Computed properties of Be2Mg2Se3S (Cm)

This crystal was built from BeZnSe2 (Cm) by replacing 25% of the Se by S in an ordered pattern, then replacing Zn by Mg.

Structure relaxed by r2SCAN in a DFT program. Also run on that structure: the hybrid HSE06. Relaxed separately: PBEsol and the machine-learned potential PET-MAD-S 1.6+D3(BJ).

Computing times, on virtual CPUs of a shared AMD EPYC server
Method | k-points | One run
r2SCAN | 7×7×4 | 76 s on 1 CPU
PBEsol | 7×7×4 | 55 s on 1 CPU
DD-r2SCANH | 4×4×2 | 97 s on 1 CPU
HSE06 | 4×4×3 | 90 s on 1 CPU
PET-MAD-S 1.6+D3(BJ) | n/a | under 1 s on 1 CPU
One run is the wall time to compute the 8-atom cell from scratch, at fixed geometry with those k-points, plus any analysis of its bands, orbitals and charges, which differs between methods. One run of DD-r2SCANH leaves out the run for its permittivity. Semilocal runs correct the energies, forces and stresses of HSE06 for a coarse k-mesh, and a single run's time leaves them out.

The formation energy's elemental references include the S8 molecule. The HSE06 k-mesh is coarse, which can put its gap about 0.05 eV off.

Monoclinic, Cm (No. 8), with a = 12.838 Å, b = 3.811 Å, c = 6.815 Å, β = 99.5°
Be 2a (0.4891, 0, 0.483), 2a (0.7461, 0, 0.241)
Mg 2a (0.0092, 0, 0.010), 2a (0.2418, 0, 0.741)
S 2a (0.2017, 0, 0.083)
Se 2a (0.4424, 0, 0.783), 2a (0.6664, 0, 0.514), 2a (0.9235, 0, 0.323)

Mg has 1 S at 2.44 to 2.47 and 3 Se at 2.52 to 2.56 Å.

Band gap (eV): r2SCAN gives 3.19, HSE06 gives 3.60, PBEsol gives 2.54
Formation energy (eV/atom): r2SCAN gives −1.192, PBEsol gives −1.005, PET-MAD-S 1.6+D3(BJ) gives −1.208
Volume per atom (Å³): r2SCAN gives 20.55, PBEsol gives 20.25, PET-MAD-S 1.6+D3(BJ) gives 20.19
Mean static permittivity: r2SCAN gives 7.7, PBEsol gives 8.1
Bulk modulus (GPa): PBEsol gives 64, PET-MAD-S 1.6+D3(BJ) gives 65
Harmonic-mean electron mass (m_e): r2SCAN gives 0.500, HSE06 gives 0.488

In r2SCAN the gap is indirect; the valence edge is mainly Se p.

At 0 K, r2SCAN finds no imaginary vibration at the zone centre.